Relaxed structures: Pd3Ni5

The amount of Mn in Pd3Ni5 was varied, by putting it in place of one Ni atom (next to 12 Ni) in cells of 32 and 8 atoms. In each cell the atoms and the lattice relaxed.

Mn substituting for Ni (next to 12 Ni) in Pd3Ni5 (R-3m), 5% Mn, spin-polarized, relaxed in PBEsol:
{"group": "R-3m", "cell": {"a": 5.228, "c": 49.649}, "sites": [["Mn", "3a", 0, 0, 0], ["Ni", "6c", 0, 0, 0.1241], ["Ni", "6c", 0, 0, 0.3717], ["Ni", "9e", 0, 0.5, 0], ["Ni", "18h", 0.0014, 0.5007, 0.1243], ["Ni", "18h", 0.0033, 0.5017, 0.3722], ["Pd", "3b", 0, 0, 0.5], ["Pd", "6c", 0, 0, 0.2511], ["Pd", "9d", 0, 0.5, 0.5], ["Pd", "18h", 0.0001, 0.5, 0.2519]]}

Mn substituting for Ni (next to 12 Ni) in Pd3Ni5 (R-3m), 20% Mn, spin-polarized, relaxed in PBEsol:
8
Lattice="-1.3186 2.2839 0 1.3186 2.2839 0 -1.3186 -0.7613 -16.4983" pbc="T T T"
Ni -1.319 0.761 -14.588
Pd -1.319 2.284 -12.439
Ni 0 1.523 -10.337
Pd -1.319 0.761 -8.249
Ni -1.319 2.284 -6.161
Pd 0 1.523 -4.059
Ni 0 3.045 -1.91
Mn 0 0 0
